Relaxed structures: Ga2AlAs3

In Ga2AlAs3, one Ga atom in 10 was replaced by Si, Fe or Zn. All runs used one cell of 30 atoms, in which the atoms and the lattice relaxed.

Si substituting for Ga in Ga2AlAs3 (Imm2), 1 in 10, relaxed in PBEsol (GPAW):
30
Lattice="-6.0191 6.046 -2.8437 6.0201 6.0473 2.8443 8.0226 0.0004 -5.6805" pbc="T T T"
Al 2.022 6.062 -8.501
As 4.04 6.038 -7.109
Ga 4.011 4.01 -5.685
Ga 8.049 4.011 -5.661
Ga 3.999 8.06 -5.708
Ga 8.007 8.061 -5.681
As 2.004 4.036 -4.263
As 5.993 8.047 -4.26
As 1.948 8.062 -4.285
As 10.029 8.055 -4.263
As 6.021 0.043 -4.219
As 6.022 4.004 -4.215
As 10.064 4.041 -4.249
Ga 2.021 2.018 -2.865
Al -1.982 6.024 -2.861
Si 6.018 2.027 -2.848
Al 1.964 6.035 -2.842
Al 6.011 6.052 -2.823
Al 10.033 6.063 -2.833
Ga 1.968 10.092 -2.837
Ga 6.014 10.062 -2.837
As 0.025 2.008 -1.411
As 4.07 2.014 -1.444
As -0.018 6.031 -1.403
As 8.024 6.046 -1.429
As 3.99 6.07 -1.446
As -0.022 10.095 -1.393
As 3.998 10.066 -1.432
Ga 4.035 4.058 -0.024
Ga 4.028 8.068 0.003

Fe substituting for Ga in Ga2AlAs3 (Imm2), 1 in 10, spin-polarized, relaxed in PBEsol (GPAW):
30
Lattice="-6.0279 6.0249 -2.839 6.0276 6.0248 2.8396 8.0328 -0.0005 -5.6696" pbc="T T T"
Al 1.989 6.023 -8.493
As 4.013 6.03 -7.096
Ga 4.029 4.018 -5.668
Ga 8.019 4.02 -5.663
Ga 4.003 8.034 -5.661
As 2.01 4.023 -4.252
As 1.947 8.033 -4.291
As 6.023 0.051 -4.211
As 6.022 3.957 -4.211
As 10.037 4.019 -4.245
As 6.023 8.022 -4.249
As 10.044 8.028 -4.245
Ga 2.016 2.01 -2.829
Fe 6.027 2.005 -2.833
Al -2.012 6.044 -2.847
Al 2.009 6.038 -2.842
Al 6.029 6.005 -2.838
Al 10.06 6.025 -2.817
Ga 2.012 10.03 -2.842
Ga 6.029 10.043 -2.843
As 4.072 2.01 -1.462
As -0.002 2.005 -1.409
As -0.004 6.028 -1.428
As 4.018 6.023 -1.425
As 8.037 6.022 -1.42
As -0.004 10.047 -1.418
As 4.021 10.048 -1.414
Ga 4.013 4.003 -0.007
Ga -0.001 8.035 -0.003
Ga 4.02 8.034 0

Zn substituting for Ga in Ga2AlAs3 (Imm2), 1 in 10, relaxed in PBEsol (GPAW):
30
Lattice="-6.0216 6.0234 -2.8529 6.0213 6.0228 2.8523 8.0186 0.0001 -5.6838" pbc="T T T"
As 3.989 6.03 -7.117
Ga 4.026 4.027 -5.681
Ga 7.991 4.026 -5.682
Ga 3.992 8.033 -5.672
As 6.009 0.024 -4.251
As 2.001 4.019 -4.263
As 10.008 4.015 -4.257
As 1.972 8.026 -4.281
As 6.017 8.025 -4.26
As 6.008 3.992 -4.242
As 10.026 8.029 -4.247
Al 2.023 6.041 -2.851
Al 6.022 6.006 -2.851
Ga 2.023 10.016 -2.859
Ga 6.022 10.053 -2.862
Ga 2.016 2.01 -2.828
Zn 6.022 2.008 -2.846
Al -2.018 6.05 -2.848
Al 10.046 6.014 -2.822
Al 14.015 6.015 -2.824
As -0.011 2.006 -1.417
As 4.035 2.004 -1.438
As 0.004 6.029 -1.438
As 4.019 6.011 -1.415
As 8.023 6.022 -1.414
As 0.003 10.039 -1.433
As 4.02 10.053 -1.411
Ga 4.002 3.985 0
Ga 0.006 8.034 -0.005
Ga 4.011 8.033 -0.002
